Relaxed structures: GeSi3

Biaxial strain was applied to GeSi3 in the (100) plane. Positive strain is tensile. Indices refer to the conventional cell of the ordered crystal (P-4m2). On the cubic axes of the simpler crystal in which Si and Ge aren't told apart, (100) is of the type {110}. The atoms and the rest of the lattice relaxed, so that the only stress is the imposed one.

GeSi3 (P-4m2), relaxed in PBEsol (Quantum ESPRESSO):
{"group": "P-4m2", "cell": {"a": 3.879, "c": 5.479}, "sites": [["Ge", "1b", 0.5, 0.5, 0], ["Si", "1d", 0, 0, 0.5], ["Si", "2g", 0, 0.5, 0.2551]]}

GeSi3 (P-4m2), -1% biaxial strain in the (100) plane, relaxed in PBEsol (Quantum ESPRESSO):
{"group": "Pmm2", "cell": {"a": 3.84, "b": 3.9, "c": 5.425}, "sites": [["Ge", "1d", 0.5, 0.5, 0.9989], ["Si", "1a", 0, 0, 0.4989], ["Si", "1b", 0, 0.5, 0.2563], ["Si", "1c", 0.5, 0, 0.7459]]}

GeSi3 (P-4m2), +1% biaxial strain in the (100) plane, relaxed in PBEsol (Quantum ESPRESSO):
{"group": "Pmm2", "cell": {"a": 3.86, "b": 3.917, "c": 5.534}, "sites": [["Ge", "1d", 0.5, 0.5, 0.999], ["Si", "1a", 0, 0, 0.4991], ["Si", "1b", 0, 0.5, 0.2561], ["Si", "1c", 0.5, 0, 0.7458]]}

GeSi3 (P-4m2), +2% biaxial strain in the (100) plane, relaxed in PBEsol (Quantum ESPRESSO):
{"group": "Pmm2", "cell": {"a": 3.844, "b": 3.956, "c": 5.589}, "sites": [["Ge", "1d", 0.5, 0.5, 0.9982], ["Si", "1a", 0, 0, 0.4983], ["Si", "1b", 0, 0.5, 0.2569], ["Si", "1c", 0.5, 0, 0.7466]]}

GeSi3 (P-4m2), +2% biaxial strain in the (100) plane, other dimensions held, relaxed in PBEsol (Quantum ESPRESSO):
{"group": "Pmm2", "cell": {"a": 3.879, "b": 3.956, "c": 5.589}, "sites": [["Ge", "1d", 0.5, 0.5, 0.9988], ["Si", "1a", 0, 0, 0.4989], ["Si", "1b", 0, 0.5, 0.2563], ["Si", "1c", 0.5, 0, 0.746]]}
